Relaxed structures: Mn3CoNi8

Shear strain was applied to Mn3CoNi8 between [001] and [100]. The strain is the decrease of the right angle between them, in hundredths of a radian. Only the atoms relaxed in the strained cells.

Mn3CoNi8 (P4/mmm), +1.12% shear strain between [001] and [100], spin-polarized, relaxed in LDA (VASP):
{"group": "P2/m", "cell": {"a": 3.436, "b": 3.436, "c": 10.422, "beta": 90.64}, "sites": [["Co", "1e", 0.5, 0.5, 0], ["Mn", "1a", 0, 0, 0], ["Mn", "2m", 0.0001, 0, 0.333], ["Ni", "1f", 0, 0.5, 0.5], ["Ni", "1g", 0.5, 0, 0.5], ["Ni", "2m", 0.4998, 0, 0.8346], ["Ni", "2n", 0.0004, 0.5, 0.1654], ["Ni", "2n", 0.4999, 0.5, 0.6666]]}

Mn3CoNi8 (P4/mmm), +2.25% shear strain between [001] and [100], spin-polarized, relaxed in LDA (VASP):
{"group": "P2/m", "cell": {"a": 3.437, "b": 3.436, "c": 10.423, "beta": 91.29}, "sites": [["Co", "1e", 0.5, 0.5, 0], ["Mn", "1a", 0, 0, 0], ["Mn", "2m", 0.0002, 0, 0.333], ["Ni", "1f", 0, 0.5, 0.5], ["Ni", "1g", 0.5, 0, 0.5], ["Ni", "2m", 0.4994, 0, 0.8346], ["Ni", "2n", 0.0008, 0.5, 0.1653], ["Ni", "2n", 0.4998, 0.5, 0.6666]]}

Mn3CoNi8 (P4/mmm), +3.38% shear strain between [001] and [100], spin-polarized, relaxed in LDA (VASP):
{"group": "P2/m", "cell": {"a": 3.437, "b": 3.436, "c": 10.424, "beta": 91.94}, "sites": [["Co", "1e", 0.5, 0.5, 0], ["Mn", "1a", 0, 0, 0], ["Mn", "2m", 0.0003, 0, 0.333], ["Ni", "1f", 0, 0.5, 0.5], ["Ni", "1g", 0.5, 0, 0.5], ["Ni", "2m", 0.4992, 0, 0.8346], ["Ni", "2n", 0.0013, 0.5, 0.1653], ["Ni", "2n", 0.4998, 0.5, 0.6666]]}
